Relaxed structures: Ti3TaAl8

One point defect at a time was put into Ti3TaAl8: Al vacancy (site 1 of 5); H interstitial; N interstitial. The perfect cell has 24 atoms. Its lattice was held, and the atoms relaxed.

A neutral Al vacancy (site 1 of 5) in Ti3TaAl8 (Cm), 24-atom cell, relaxed in PBEsol (VASP):
23
Lattice="1.9495 -3.9729 6.0559 1.9495 3.9729 6.0559 -7.795 0 -0.0009" pbc="T T T"
Al -1.948 0 0.008
Ti -3.87 0 1.929
Ti -0.027 0 1.904
Al -3.894 -2.028 3.967
Al -0.002 -1.983 3.962
Al -3.894 2.028 3.967
Al -0.002 1.983 3.962
Ta -5.835 0 4.15
Ti -1.959 0 4.176
Al -5.778 -2.043 6.061
Al -2.02 -2.039 6.067
Al -3.889 0 6.067
Al -0.006 0 6.057
Al -5.778 2.043 6.061
Al -2.02 2.039 6.067
Ti 1.948 0 7.938
Ti -1.945 0 7.959
Al -3.897 -2.004 8.137
Al 0.003 -1.997 8.128
Al -3.897 2.004 8.137
Al 0.003 1.997 8.128
Ti -3.932 0 10.19
Ta 0.043 0 10.191

A neutral H interstitial in Ti3TaAl8 (Cm), 24-atom cell, relaxed in PBEsol (VASP):
25
Lattice="1.9495 -3.9729 6.0559 1.9495 3.9729 6.0559 -7.795 0 -0.0009" pbc="T T T"
Ti -3.868 0 1.865
Ti -0.028 0 1.866
H -1.948 0 2.364
Al -3.901 -1.983 3.946
Al 0.004 -1.986 3.941
Al -3.901 1.983 3.946
Al 0.004 1.986 3.941
Ta -5.843 0 4.165
Ti -1.952 0 4.208
Al -0.001 0 6.048
Al -1.948 -1.987 6.065
Al 1.95 -1.993 6.055
Al -3.896 0 6.066
Al -1.948 1.987 6.065
Al 1.95 1.993 6.055
Ti -1.946 0 7.93
Ti 1.949 0 7.931
Al -3.897 -1.988 8.136
Al 0.001 -1.933 8.119
Al 0.001 1.933 8.119
Al -3.897 1.988 8.136
Ti -3.887 0 10.203
Ta -0.01 0 10.209
Al -1.957 0 12.106
Al 1.962 0 12.051

A neutral N interstitial in Ti3TaAl8 (Cm), 24-atom cell, relaxed in PBEsol (VASP):
25
Lattice="1.9495 -3.9729 6.0559 1.9495 3.9729 6.0559 -7.795 0 -0.0009" pbc="T T T"
Al -1.944 0 0.011
Ti -3.976 0 1.889
Ti 0.079 0 1.872
N -1.949 0 2.008
Al -3.921 -2.008 3.971
Al 0.024 -1.99 3.985
Al -3.921 2.008 3.971
Al 0.024 1.99 3.985
Ta -5.845 0 4.174
Ti -1.949 0 4.173
Al -0.008 0 6.045
Al -5.841 -1.983 6.066
Al -1.956 -1.967 6.06
Al -3.892 0 6.081
Al -5.841 1.983 6.066
Al -1.956 1.967 6.06
Ti -1.92 0 7.957
Ti 1.928 0 7.958
Al 0.004 -1.948 8.127
Al 0.004 1.948 8.127
Al -3.898 -1.942 8.151
Al -3.898 1.942 8.151
Ti -3.907 0 10.241
Ta 0.006 0 10.211
Al -1.946 0 12.083
